Relaxed structures: Fe2Co2PdNi3

In Fe2Co2PdNi3, every Fe atom was replaced by Mn or Ru. Each began in the structure of Fe2Co2PdNi3, and the atoms and the lattice relaxed within its symmetry.

Fe2Co2PdNi3 (Pmm2), spin-polarized, relaxed in WC (SIESTA):
{"group": "Pmm2", "cell": {"a": 3.574, "b": 3.578, "c": 7.047}, "sites": [["Co", "1c", 0.5, 0, 0.2369], ["Co", "1d", 0.5, 0.5, 0.0019], ["Fe", "1a", 0, 0, 0.0012], ["Fe", "1a", 0, 0, 0.4966], ["Ni", "1b", 0, 0.5, 0.2424], ["Ni", "1b", 0, 0.5, 0.7606], ["Ni", "1c", 0.5, 0, 0.7603], ["Pd", "1d", 0.5, 0.5, 0.5001]]}

Mn2Co2PdNi3 (Pmm2), spin-polarized, relaxed in WC (SIESTA):
{"group": "Pmm2", "cell": {"a": 3.587, "b": 3.589, "c": 7.066}, "sites": [["Co", "1b", 0, 0.5, 0.768], ["Co", "1d", 0.5, 0.5, 0.9972], ["Mn", "1a", 0, 0, 0.5031], ["Mn", "1a", 0, 0, 0.9982], ["Ni", "1b", 0, 0.5, 0.2361], ["Ni", "1c", 0.5, 0, 0.2364], ["Ni", "1c", 0.5, 0, 0.7612], ["Pd", "1d", 0.5, 0.5, 0.4998]]}

Ru2Co2PdNi3 (Pmm2), spin-polarized, relaxed in WC (SIESTA):
{"group": "Pmm2", "cell": {"a": 3.64, "b": 3.677, "c": 7.072}, "sites": [["Co", "1c", 0.5, 0, 0.2415], ["Co", "1d", 0.5, 0.5, 0.0018], ["Ni", "1b", 0, 0.5, 0.2423], ["Ni", "1b", 0, 0.5, 0.7584], ["Ni", "1c", 0.5, 0, 0.7575], ["Pd", "1d", 0.5, 0.5, 0.5007], ["Ru", "1a", 0, 0, 0.0019], ["Ru", "1a", 0, 0, 0.4959]]}

Ru2Co2PdNi3 (Pmm2), held on the lattice of Fe2Co2PdNi3, spin-polarized, relaxed in PBEsol (VASP):
{"group": "Pmm2", "cell": {"a": 3.56, "b": 3.569, "c": 7.046}, "sites": [["Co", "1c", 0.5, 0, 0.2421], ["Co", "1d", 0.5, 0.5, 0.0017], ["Ni", "1b", 0, 0.5, 0.2422], ["Ni", "1b", 0, 0.5, 0.7577], ["Ni", "1c", 0.5, 0, 0.7575], ["Pd", "1d", 0.5, 0.5, 0.5004], ["Ru", "1a", 0, 0, 0.0018], ["Ru", "1a", 0, 0, 0.4966]]}

Ru2Co2PdNi3 (Pmm2), held on the lattice of Fe2Co2PdNi3, spin-polarized, relaxed in WC (SIESTA):
{"group": "Pmm2", "cell": {"a": 3.574, "b": 3.578, "c": 7.045}, "sites": [["Co", "1c", 0.5, 0, 0.2421], ["Co", "1d", 0.5, 0.5, 0.0013], ["Ni", "1b", 0, 0.5, 0.2423], ["Ni", "1b", 0, 0.5, 0.7578], ["Ni", "1c", 0.5, 0, 0.7577], ["Pd", "1d", 0.5, 0.5, 0.5006], ["Ru", "1a", 0, 0, 0.0016], ["Ru", "1a", 0, 0, 0.4966]]}
